Crystal record: ZrNi2P2 (P-3m1)

This crystal was built from ScNi2P2 (P-3m1) by replacing Sc by Zr.

We optimised the atoms and lattice with plane-wave r2SCAN in our DFT code, keeping the symmetry. For comparison we relaxed it with PBEsol (our DFT code).

Computing times, on virtual CPUs of a shared AMD EPYC server
Method | k-points | One run
r2SCAN (our DFT code) | 12×12×7 | 39 s on 1 CPU
PBEsol (our DFT code) | 12×12×7 | 28 s on 1 CPU
SCAN+rVV10 (VASP) | 12×12×7 | not given
r2SCAN+rVV10 (our DFT code) | 12×12×7 | 48 s on 1 CPU
HSE06 (our DFT code) | 10×10×6 | 76 s on 4 CPUs
RPA@r2SCAN (VASP) | n/a | not given
PBEsol+DMFT (w2dynamics) | 16×16×8 | not given
One run is the wall time to compute the 5-atom cell from scratch, at fixed geometry with those k-points, plus any analysis of its bands, orbitals and charges, which differs between methods. The RPA's time for a cell covers about twenty starts of its program, on the primitive cell and several k-meshes, which count as one run. DMFT's k-points and times are for primitive cells, which can have fewer atoms, and one run covers its bands and all the iterations of its loop.

The properties listed below are for a state with no moment on Ni. The formation energy's elemental references include orthorhombic P. The plasma energy is the unscreened one, from the bands' slopes on the Fermi surface, which was sampled on a fine grid of its own, and not on the k-mesh. It is not the plasmon's energy, which is shifted by transitions between bands. Among metals that have been measured, Drude fits to optical data mostly come within 10% of such values for simple and noble metals. They are up to about 40% lower for transition metals and their compounds, and lower still for strongly correlated ones. The mean over directions is a root mean square. The resistivity is only the part that phonons cause in a perfect, ordered crystal, by the Boltzmann equation with harmonic phonons and no thermal expansion. In tests, half of 74 compounds measured 1.1 to 2 times r2SCAN's value, or 1.2 to 2.1 times PBEsol's, in part from their defects. A quarter measured more, carbides often several times as much, and a few about a third less than was computed. The mean over directions is the inverse of the mean conductivity, and is near a polycrystal's value.

Formation energy (eV/atom): r2SCAN gives −1.003, PBEsol gives −1.005
Volume per atom (Å³): r2SCAN gives 14.30, PBEsol gives 14.03
Resistivity from phonons at 300 K (mean over directions), in μΩ cm: r2SCAN gives 19.2, PBEsol gives 18.2
Drude plasma energy (mean over directions), in eV: r2SCAN gives 5.23, PBEsol gives 5.18

It has no band gap in r2SCAN. It has none in HSE06 either. The hybrid M06-SX in the program VASP has no result, as it failed a test of convergence. Dynamical mean-field theory (PBEsol+DMFT in w2dynamics; U = 8.5 eV and J = 0.93 eV on Ni d; a static U of 2 eV on P p) describes the paramagnet at 600 K. Such results depend on U and J, and some true Mott insulators stay metals. The paramagnet is a Fermi liquid. It has a mass enhancement of 1.2 and no large unscreened d moment.

At 0 K, r2SCAN finds no imaginary vibration in a supercell of 160 atoms. The RPA's numerical error is about 5 meV per atom in a crystal with a clear gap and 15 in one without, or at times three times that, so it doesn't resolve smaller differences. Its formation energies count from magnetic elements whose own energies can be 0.1 to 0.2 eV per atom off. In RPA@r2SCAN (VASP), at the r2SCAN geometry, this crystal's formation energy from the elements is −0.887 eV/atom.

data_ZrNi2P2
_symmetry_space_group_name_H-M 'P-3m1'
_symmetry_Int_Tables_number 164
_cell_length_a 3.69
_cell_length_b 3.69
_cell_length_c 6.064
_cell_angle_alpha 90
_cell_angle_beta 90
_cell_angle_gamma 120
loop_
_atom_site_label
_atom_site_fract_x
_atom_site_fract_y
_atom_site_fract_z
P1 0.6667 0.3333 0.2667
Zr1 0 0 0
Ni1 0.3333 0.6667 0.3646